Computed properties of Nb4S3Se5 (P3m1)

The starting structure is that of NbSe2 (P6_3/mmc), with 3/8 of the Se replaced by S in one ordered arrangement.

Method
The geometry is from PBE+D3(BJ) (VASP, 450 eV cutoff) under symmetry constraints.

Computing times, on virtual CPUs of a shared server
Method | k-points | One run
PBE+D3(BJ) (VASP) | 11×11×2 | 2.6 min on 4 CPUs
r2SCAN (VASP) | 11×11×2 | 31 min on 4 CPUs
One run is the wall time to compute the 12-atom cell from scratch, at fixed geometry with those k-points, plus any analysis of its bands, orbitals and charges, which differs between methods.

The density of states is a broadened average over interpolated bands, and can be 20% or more from the value at the Fermi level itself. The orbitals' densities at the program's own Fermi level add up to more than the PBE+D3(BJ) density of states. Two such values in three are over 10% too low, and some by half. The formation energy's elemental references include the S8 molecule. A review of the runs doubts the density of states, as the average over energy may be far from the value at the Fermi level itself, and can even change the other way.

Structure
Trigonal, P3m1 (No. 156), with a = 3.377 Å, c = 23.930 Å
S 1a (0, 0, 0.4459), 1a (0, 0, 0.8023), 1c (2/3, 1/3, 0.6936)
Se 1c (2/3, 1/3, 0.0532), 1a (0, 0, 0.3111), 1c (2/3, 1/3, 0.1951), 1c (2/3, 1/3, 0.5587), 1a (0, 0, 0.9371)
Nb 1b (1/3, 2/3, 0.3829), 1b (1/3, 2/3, 0.1242), 1b (1/3, 2/3, 0.8652), 1b (1/3, 2/3, 0.6307)

Properties
Formation energy (eV/atom): PBE+D3(BJ) gives −0.975
Volume per atom (Å³): PBE+D3(BJ) gives 19.70
Density of states within 0.4 eV of E_F (states/eV per atom): PBE+D3(BJ) gives 0.70

It has no band gap in PBE+D3(BJ), and the states at the Fermi level are mainly Nb d. The tight-binding model GFN1-xTB disagrees on the volume per atom, giving 16.69 Å³.